Relaxed structures: SrZrO3

In SrZrO3, every Zr atom was replaced by Ti, Nb or Hf. Each began in the structure of SrZrO3, and the atoms and the lattice relaxed within its symmetry.

SrTiO3 (Pm-3m), held on the lattice of SrZrO3, relaxed in PBE (VASP):
{"group": "Pm-3m", "cell": {"a": 4.175}, "sites": [["O", "3d", 0, 0, 0.5], ["Sr", "1b", 0.5, 0.5, 0.5], ["Ti", "1a", 0, 0, 0]]}
